Computed properties of In3Ga4N7 (R3m)

In3Ga4N7 was built from In3Ga4P7 (R3m; itself made from GaP by substitution) by replacing P by N.

VASP relaxed the cell in PBEsol, with PBE PAW potentials (N, Ga_d, In_d), a 520 eV cutoff, Gaussian smearing of 0.02 eV. A copy was also relaxed with the machine-learned potential PET-OMAD-S.

Computing times, on virtual CPUs of a shared server
Method | k-points | One run
PBEsol (VASP) | 8×8×8 | 2.7 min on 12 CPUs
PET-OMAD-S | n/a | under 1 s on 1 CPU
One run is the wall time to compute the 14-atom cell from scratch, at fixed geometry with those k-points, plus any analysis of its bands, orbitals and charges, which differs between methods.

The crystal is trigonal (R3m). Its primitive cell in POSCAR format:
In3Ga4N7
1.0
-1.6619 -2.8784 0
-3.3237 0 0
1.6619 0.9595 -19.1752
N Ga In
7 4 3
Direct
0.9647 0.9647 0.8942
0.2456 0.2456 0.7369
0.5347 0.5347 0.6041
0.8237 0.8237 0.471
0.1131 0.1131 0.3393
0.3946 0.3946 0.1837
0.6752 0.6752 0.0257
0.9981 0.9981 0.9943
0.5685 0.5685 0.7054
0.8574 0.8574 0.5723
0.1464 0.1464 0.4392
0.2833 0.2833 0.8499
0.4317 0.4317 0.295
0.713 0.713 0.1389

In has 4 N at 2.10 to 2.17 Å; Ga has 4 N at 1.92 to 2.01 Å.

Band gap (eV): PBEsol gives 0.10
Formation energy (eV/atom): PBEsol gives −0.288, PET-OMAD-S gives −0.280
Volume per atom (Å³): PBEsol gives 13.10, PET-OMAD-S gives 13.12
Bulk modulus (GPa): PET-OMAD-S gives 152

The PBEsol gap is so narrow that the bands may be crossed or inverted.

At 0 K, PET-OMAD-S finds no imaginary vibration in a supercell of 56 atoms.